Relaxed structures: Ni3Fe

In Ni3Fe, one Fe atom in 8 was replaced by Be or Ca. All runs used one cell of 32 atoms, in which the atoms and the lattice relaxed.

Be substituting for Fe in Ni3Fe (Pm-3m), 1 in 8, spin-polarized, relaxed in PBEsol:
{"group": "Pm-3m", "cell": {"a": 6.95}, "sites": [["Be", "1a", 0, 0, 0], ["Fe", "1b", 0.5, 0.5, 0.5], ["Fe", "3c", 0, 0.5, 0.5], ["Fe", "3d", 0, 0, 0.5], ["Ni", "12i", 0, 0.248, 0.248], ["Ni", "12j", 0.2497, 0.2497, 0.5]]}

Ca substituting for Fe in Ni3Fe (Pm-3m), 1 in 8, spin-polarized, relaxed in PBEsol:
{"group": "Pm-3m", "cell": {"a": 7.044}, "sites": [["Ca", "1a", 0, 0, 0], ["Fe", "1b", 0.5, 0.5, 0.5], ["Fe", "3c", 0, 0.5, 0.5], ["Fe", "3d", 0, 0, 0.5], ["Ni", "12i", 0, 0.261, 0.261], ["Ni", "12j", 0.252, 0.252, 0.5]]}
